Relaxed structures: B2NP

In B2NP, every P atom was replaced by As or Sb. Each began in the structure of B2NP, and the atoms and the lattice relaxed within its symmetry.

B2NP (Cmm2), unstable to distortion according to a learned potential, relaxed in PBE+D3(BJ) (VASP):
{"group": "Cmm2", "cell": {"a": 2.824, "b": 7.081, "c": 5.03}, "sites": [["B", "2a", 0, 0, 0.9604], ["B", "2b", 0, 0.5, 0.5436], ["N", "2b", 0, 0.5, 0.8329], ["P", "2a", 0, 0, 0.3297]]}

B2NAs (Cmm2), unstable to distortion according to a learned potential, relaxed in PBE+D3(BJ) (VASP):
{"group": "Cmm2", "cell": {"a": 2.905, "b": 7.278, "c": 5.192}, "sites": [["As", "2a", 0, 0, 0.328], ["B", "2a", 0, 0, 0.9526], ["B", "2b", 0, 0.5, 0.5535], ["N", "2b", 0, 0.5, 0.8324]]}

B2NAs (Cmm2), held on the lattice of B2NP, relaxed in PBE+D3(BJ) (VASP):
{"group": "Cmm2", "cell": {"a": 2.824, "b": 7.081, "c": 5.03}, "sites": [["As", "2a", 0, 0, 0.3257], ["B", "2a", 0, 0, 0.9515], ["B", "2b", 0, 0.5, 0.5541], ["N", "2b", 0, 0.5, 0.8353]]}
